Relaxed structures: NaMnAs

In NaMnAs, every Mn atom was replaced by Mg, Ti or Zn. Each began in the structure of NaMnAs, and the atoms and the lattice relaxed within its symmetry.

NaMnAs (P4/nmm), spin-polarized, relaxed in revPBE (GPAW):
{"group": "P4/nmm", "origin": 2, "cell": {"a": 4.169, "c": 7.192}, "sites": [["As", "2c", 0.25, 0.25, 0.7927], ["Mn", "2a", 0.25, 0.75, 0], ["Na", "2c", 0.25, 0.25, 0.3531]]}

NaMgAs (P4/nmm), relaxed in revPBE (GPAW):
{"group": "P4/nmm", "origin": 2, "cell": {"a": 4.462, "c": 7.268}, "sites": [["As", "2c", 0.25, 0.25, 0.7842], ["Mg", "2a", 0.25, 0.75, 0], ["Na", "2c", 0.25, 0.25, 0.3664]]}

NaTiAs (P4/nmm), relaxed in revPBE (GPAW):
{"group": "P4/nmm", "origin": 2, "cell": {"a": 4.239, "c": 7.307}, "sites": [["As", "2c", 0.25, 0.25, 0.7899], ["Na", "2c", 0.25, 0.25, 0.3604], ["Ti", "2a", 0.25, 0.75, 0]]}

NaTiAs (P4/nmm), relaxed in r2SCAN (GPAW):
{"group": "P4/nmm", "origin": 2, "cell": {"a": 4.187, "c": 7.18}, "sites": [["As", "2c", 0.25, 0.25, 0.7878], ["Na", "2c", 0.25, 0.25, 0.3631], ["Ti", "2a", 0.25, 0.75, 0]]}

NaZnAs (P4/nmm), relaxed in revPBE (GPAW):
{"group": "P4/nmm", "origin": 2, "cell": {"a": 4.231, "c": 7.227}, "sites": [["As", "2c", 0.25, 0.25, 0.7842], ["Na", "2c", 0.25, 0.25, 0.3506], ["Zn", "2a", 0.25, 0.75, 0]]}

NaTiAs (P4/nmm), held on the lattice of NaMnAs, relaxed in PBEsol (VASP):
{"group": "P4/nmm", "origin": 2, "cell": {"a": 4.029, "c": 7.024}, "sites": [["As", "2c", 0.25, 0.25, 0.7771], ["Na", "2c", 0.25, 0.25, 0.3647], ["Ti", "2a", 0.25, 0.75, 0]]}

NaTiAs (P4/nmm), held on the lattice of NaMnAs, relaxed in revPBE (GPAW):
{"group": "P4/nmm", "origin": 2, "cell": {"a": 4.17, "c": 7.189}, "sites": [["As", "2c", 0.25, 0.25, 0.7834], ["Na", "2c", 0.25, 0.25, 0.363], ["Ti", "2a", 0.25, 0.75, 0]]}
